Relaxed structures: ClF

In ClF, every F atom was replaced by Br or I. Each began in the structure of ClF, and the atoms and the lattice relaxed within its symmetry.

ClF (P21/c), relaxed in r2SCAN+D3(BJ) (VASP) (doubtful):
{"group": "P2_1/c", "cell": {"a": 6.157, "b": 3.776, "c": 6.378, "beta": 104.65}, "sites": [["Cl", "4e", 0.1635, 0.5065, 0.7924], ["F", "4e", 0.3813, 0.7178, 0.3505]]}

ClF (P21/c), relaxed in rev-vdW-DF2 (Quantum ESPRESSO):
{"group": "P2_1/c", "cell": {"a": 6.332, "b": 3.699, "c": 6.576, "beta": 104.93}, "sites": [["Cl", "4e", 0.1559, 0.5032, 0.7903], ["F", "4e", 0.3757, 0.7137, 0.3476]]}

ClF (P21/c), relaxed in vdW-DF (SIESTA):
{"group": "P2_1/c", "cell": {"a": 6.363, "b": 3.922, "c": 6.677, "beta": 105.59}, "sites": [["Cl", "4e", 0.1608, 0.0024, 0.2912], ["F", "4e", 0.3802, 0.7168, 0.3469]]}

ClBr (P21/c), unstable to distortion according to a learned potential, relaxed in r2SCAN+D3(BJ) (VASP):
{"group": "P2_1/c", "cell": {"a": 9.174, "b": 3.944, "c": 7.355, "beta": 106.65}, "sites": [["Br", "4e", 0.3608, 0.5725, 0.3497], ["Cl", "4e", 0.1368, 0.6975, 0.7849]]}

ClBr (P21/c), unstable to distortion according to a learned potential, relaxed in rev-vdW-DF2 (Quantum ESPRESSO):
{"group": "P2_1/c", "cell": {"a": 8.874, "b": 4.002, "c": 7.314, "beta": 104.67}, "sites": [["Br", "4e", 0.3638, 0.567, 0.3593], ["Cl", "4e", 0.1322, 0.6793, 0.792]]}

ClI (P21/c), unstable to distortion according to a learned potential, relaxed in r2SCAN+D3(BJ) (VASP):
{"group": "P2_1/c", "cell": {"a": 7.219, "b": 5.092, "c": 7.518, "beta": 90.01}, "sites": [["Cl", "4e", 0.2115, 0.2468, 0.375], ["I", "4e", 0.2807, 0.7468, 0.375]]}

ClI (P21/c), unstable to distortion according to a learned potential, relaxed in rev-vdW-DF2 (Quantum ESPRESSO):
{"group": "P2_1/c", "cell": {"a": 7.181, "b": 5.13, "c": 7.504, "beta": 90.01}, "sites": [["Cl", "4e", 0.2078, 0.2477, 0.375], ["I", "4e", 0.2819, 0.7477, 0.3744]]}

ClI (P21/c), unstable to distortion according to a learned potential, relaxed in vdW-DF (SIESTA):
{"group": "P2_1/c", "cell": {"a": 7.462, "b": 5.293, "c": 7.865, "beta": 90.03}, "sites": [["Cl", "4e", 0.2045, 0.2488, 0.8753], ["I", "4e", 0.2818, 0.7487, 0.8752]]}
